Crystal record: Cd2FeSiO5 (P4/nmm)

The starting structure is that of Cd3SiO5 (P4/nmm), with the Cd on one of its sites replaced by Fe.

Method
VASP relaxed the atoms and the lattice in PBE+U, with PBE PAW potentials (O, Si, Fe_pv, Cd), a 520 eV cutoff, Gaussian smearing of 0.05 eV, U = 5.3 eV on Fe d and 4×4×5 k-points along the computed cell's own vectors. r2SCAN was run once at that geometry, with no U, from the same starting spins. The spins are collinear and spin–orbit coupling is left out, so no moment has an orbital part. An atom's moment is the part within a sphere round it, so the atoms' moments needn't add up to the cell's. In a test, such moments on V to Ni lay typically 0.2 to 0.4 μB from measured ordered moments. In a test, a search of spin orders like the one below ended with antiparallel spins for three in four known antiferromagnets, and with parallel ones for seven in eight ferromagnets.

Computing times, on virtual CPUs of a shared Intel Xeon server
Method | k-points | Work | Runs | Total CPU time
PBE+U (VASP) | 4×4×5 | 1 cell of 18 atoms, relaxed | 3 | 28 min
r2SCAN (VASP) | 4×4×5 | 1 cell of 18 atoms, fixed geometry | 1 | 26 min
A total includes any relaxation, mostly from another method's geometry, and further runs for band edges, spin states, other properties or references, whose cells and meshes can differ.

The PBE+U formation energy is against the pure elements, each relaxed by the same method but with no U on Fe. It includes the fitted corrections of Wang et al. (2021) that the Materials Project uses: −0.687 eV for each O and −2.256 eV for each Fe. In a test on known compounds, such values lay typically 0.05 eV per atom from measured enthalpies, and over 0.18 in one case of ten. It doesn't show whether the crystal is stable against other compounds.

Structure
The crystal is tetragonal (P4/nmm). Its 18-atom cell in POSCAR format:
Cd2FeSiO5
1.0
6.7775 0 0
0 6.7775 0
0 0 5.0135
O Si Fe Cd
10 2 2 4
Direct
0 0.5 0.3559
0.5 0 0.6441
0.3026 0.5 0.8075
0.6974 0.5 0.8075
0 0.1974 0.8075
0 0.8026 0.8075
0.5 0.3026 0.1925
0.1974 0 0.1925
0.5 0.6974 0.1925
0.8026 0 0.1925
0 0 0
0.5 0.5 0
0 0.5 0.9634
0.5 0 0.0366
0.25 0.25 0.5
0.25 0.75 0.5
0.75 0.25 0.5
0.75 0.75 0.5

Spin moments in μB, in the same order of atoms:
PBE+U: 0.05 0.05 0.02 0.02 0.02 0.02 0.02 0.02 0.02 0.02 0.01 0.01 3.74 3.74 0.00 0.00 0.00 0.00
r2SCAN: 0.13 0.13 0.03 0.03 0.03 0.03 0.03 0.03 0.03 0.03 0.01 0.01 3.67 3.67 0.00 0.00 0.00 0.00

Results
Net spin moment of the 18-atom cell: PBE+U gives 8.00 μB, r2SCAN gives 8.17 μB
Formation energy: PBE+U gives −2.067 eV/atom
Volume: PBE+U gives 12.79 Å³ per atom

In PBE+U the state given has parallel spins, and a gap at the computed k-points. Its spins started with sizes of 5 μB on Fe. The crystal was first relaxed from a start with parallel spins, and one other pattern of signs was then tried at that geometry. The first state is the one given. The other had antiparallel spins that cancel, and lay within 1 meV per atom of Fe of it, above or below. So small a difference leaves the true order open. The relaxation kept the symmetry of the atoms and their starting spins. Any distortions of under 0.02 Å were then averaged out.